Relaxed structures: Ba2InGa7

One point defect at a time was put into Ba2InGa7: Ba vacancy; O interstitial. The perfect cell has 30 atoms. Its lattice was held, and the atoms relaxed.

Ba2InGa7 (P-4m2), relaxed in r2SCAN:
{"group": "P-4m2", "cell": {"a": 4.631, "c": 10.875}, "sites": [["Ba", "2g", 0, 0.5, 0.7428], ["Ga", "1b", 0.5, 0.5, 0], ["Ga", "1c", 0.5, 0.5, 0.5], ["Ga", "1d", 0, 0, 0.5], ["Ga", "2g", 0, 0.5, 0.1386], ["Ga", "2g", 0, 0.5, 0.3755], ["In", "1a", 0, 0, 0]]}

Ba2InGa7 (P-4m2), relaxed in PBEsol:
{"group": "P-4m2", "cell": {"a": 4.589, "c": 10.752}, "sites": [["Ba", "2g", 0, 0.5, 0.7428], ["Ga", "1b", 0.5, 0.5, 0], ["Ga", "1c", 0.5, 0.5, 0.5], ["Ga", "1d", 0, 0, 0.5], ["Ga", "2g", 0, 0.5, 0.1388], ["Ga", "2g", 0, 0.5, 0.3756], ["In", "1a", 0, 0, 0]]}

A neutral Ba vacancy in Ba2InGa7 (P-4m2), 30-atom cell, relaxed in r2SCAN:
29
Lattice="4.6309 4.6309 0 -4.6309 9.2619 0 0 0 10.875" pbc="T T T"
Ga 2.283 2.331 0.047
Ga -2.315 6.946 0.007
Ga 2.348 6.931 0.047
In -0.004 0.073 0.072
In 0.004 4.558 0.072
Ga 2.315 4.631 1.542
Ga 2.328 9.219 1.526
Ga -2.328 9.305 1.526
Ba 0.008 6.928 2.819
Ba -0.008 11.596 2.819
Ga -2.295 4.604 4.088
Ga 2.315 4.631 4.061
Ga -2.336 9.288 4.088
Ga -0.013 0.092 5.368
Ga 2.227 2.332 5.37
Ga 0.013 4.539 5.368
Ga -2.315 6.946 5.439
Ga 2.404 6.93 5.37
Ga 0 9.262 5.443
Ga 0 2.315 6.814
Ga 0.026 6.916 6.762
Ga -0.026 11.608 6.762
Ba 2.315 4.631 8.062
Ba -2.316 9.265 8.06
Ba 2.316 9.259 8.06
Ga 0 2.315 9.358
Ga 0.012 6.912 9.376
Ga -0.012 11.612 9.376
In 0 9.262 10.872

A neutral Ba vacancy in Ba2InGa7 (P-4m2), 30-atom cell, relaxed in PBEsol:
29
Lattice="4.5893 4.5893 0 -4.5893 9.1786 0 0 0 10.7519" pbc="T T T"
Ga 2.27 2.309 0.041
Ga -2.295 6.884 0.008
Ga 2.32 6.869 0.041
In -0.003 0.063 0.065
In 0.003 4.527 0.065
Ga 2.295 4.589 1.526
Ga 2.305 9.14 1.511
Ga -2.305 9.217 1.511
Ba 0.008 6.867 2.785
Ba -0.008 11.49 2.785
Ga -2.28 4.57 4.044
Ga 2.295 4.589 4.021
Ga -2.309 9.198 4.044
Ga -0.01 0.078 5.313
Ga 2.22 2.307 5.315
Ga 0.01 4.511 5.313
Ga 2.37 6.871 5.315
Ga -2.295 6.884 5.381
Ga 0 9.179 5.385
Ga 0 2.295 6.737
Ga 0.027 6.853 6.689
Ga -0.027 11.505 6.689
Ba -2.293 4.586 7.971
Ba 2.295 4.589 7.97
Ba -2.296 9.182 7.971
Ga 0 2.295 9.248
Ga 0.012 6.85 9.26
Ga -0.012 11.507 9.26
In 0 9.179 10.745

A neutral O interstitial in Ba2InGa7 (P-4m2), 30-atom cell, relaxed in r2SCAN:
31
Lattice="4.6309 4.6309 0 -4.6309 9.2619 0 0 0 10.875" pbc="T T T"
Ga -2.309 6.915 0.016
Ga 1.985 2.303 0.207
Ga -2.216 4.58 1.504
Ga 2.415 4.627 1.474
Ga -2.167 9.245 1.47
Ba 0.005 2.298 2.839
Ba 0.041 6.914 2.792
Ba 0.06 11.577 2.769
Ga -2.279 9.266 4.038
Ga -2.303 4.607 4.062
Ga 2.325 4.603 4.062
Ga 0.007 4.613 5.412
Ga 2.298 6.917 5.423
Ga -2.262 6.95 5.372
Ga 0.013 9.238 5.381
Ga -4.608 9.252 5.389
Ga -2.281 11.563 5.418
Ga 0.102 11.574 6.679
Ga -0.041 2.286 6.762
Ga -0.005 6.932 6.759
Ba 2.296 9.254 7.996
Ba 2.292 4.512 8.073
Ba -2.301 9.354 8.071
Ga 0.081 11.587 9.241
Ga -0.137 6.934 9.329
Ga -0.332 2.297 9.371
O -1.849 11.569 9.387
In 0.03 4.609 10.842
Ga 2.158 6.924 10.848
In 0.139 9.257 10.833
In -4.535 9.268 10.856

A neutral O interstitial in Ba2InGa7 (P-4m2), 30-atom cell, relaxed in PBEsol:
31
Lattice="4.5893 4.5893 0 -4.5893 9.1786 0 0 0 10.7519" pbc="T T T"
Ga -2.284 6.848 0.02
Ga 1.999 2.281 0.229
Ga -2.206 4.538 1.487
Ga 2.386 4.603 1.466
Ga -2.161 9.145 1.461
Ba 0.054 11.471 2.739
Ba 0.007 2.28 2.803
Ba 0.04 6.853 2.759
Ga -2.283 4.567 4.016
Ga 2.302 4.565 4.017
Ga -2.265 9.183 3.995
Ga 0.007 4.573 5.349
Ga -2.236 6.883 5.309
Ga -4.568 9.171 5.326
Ga 0.012 9.151 5.321
Ga 2.284 6.861 5.359
Ga -2.262 11.459 5.359
Ga 0.102 11.464 6.602
Ga -0.027 2.269 6.684
Ga 0.004 6.869 6.684
Ba 2.278 9.173 7.913
Ba 2.276 4.484 7.976
Ba -2.284 9.256 7.973
Ga 0.078 11.482 9.14
Ga -0.127 6.874 9.223
O -1.871 11.464 9.241
Ga -0.311 2.274 9.257
In 0.033 4.565 10.719
Ga 2.151 6.867 10.732
In -4.503 9.178 10.735
In 0.121 9.182 10.711
